CaAuBi2 (P4/nmm)

The starting structure is a calculated one from the Alexandria database (agm002259998).

The geometry is from r2SCAN (our DFT code, 500 eV cutoff) under symmetry constraints. Single-point runs followed with the hybrid HISS (our DFT code). Values from PBEsol (our DFT code) and the machine-learned potential PET-MAD-S 1.6 follow a separate relaxation.

Computing times, on virtual CPUs of a shared AMD EPYC server
Method | k-points | One run
r2SCAN (our DFT code) | 8×8×4 | 65 s on 1 CPU
r2SCAN (VASP) | 8×8×4 | not given
PBEsol (our DFT code) | 8×8×4 | 40 s on 1 CPU
r2SCAN-L (VASP) | 8×8×4 | not given
r2SCAN+SOC (our DFT code) | 8×8×4 | 77 s on 2 CPUs
HSE06 (our DFT code) | 8×8×4 | 76 s on 8 CPUs
HISS (our DFT code) | 8×8×4 | 71 s on 8 CPUs
PET-MAD-S 1.6 | n/a | under 1 s on 1 CPU
One run is the wall time to compute the 8-atom cell from scratch, at fixed geometry with those k-points, plus any analysis of its bands, orbitals and charges, which differs between methods.

HISS tends to make a metal's bands too wide and its moments too large, so a GGA is often nearer to measurement. HISS is a doubly range-separated hybrid on PBE, with exact exchange only at middle range. The density of states is a broadened average over interpolated bands, and can be 20% or more from the value at the Fermi level itself.

The crystal is tetragonal, P4/nmm (No. 129, origin choice 1), with a = 4.697 Å, c = 9.746 Å. Its sites are Ca 2c (1/2, 0, 0.229); Au 2a (0, 0, 0); Bi 2b (0, 0, 1/2), 2c (0, 1/2, 0.184).

Property | r2SCAN | PBEsol | PET-MAD-S 1.6 | HISS
Formation energy (eV/atom) | −0.488 | −0.496 | −0.516 | n/a
Volume per atom (Å³) | 26.88 | 25.88 | 27.08 | n/a
Bulk modulus (GPa) | n/a | 55 | 49 | n/a
Density of states at E_F (states/eV per atom) | 0.49 | 0.51 | n/a | 0.42
Shear modulus (GPa) | n/a | 16 | 16 | n/a
Debye temperature from elasticity (K) | n/a | 138 | 141 | n/a
Highest phonon at Γ (cm⁻¹) | n/a | 171 | 157 | n/a

It has no band gap in r2SCAN. It has none in HSE06 or HISS either.

At 0 K, PBEsol finds no imaginary vibration at the zone centre, though PET-MAD-S 1.6 finds a vibration that is very soft or unstable.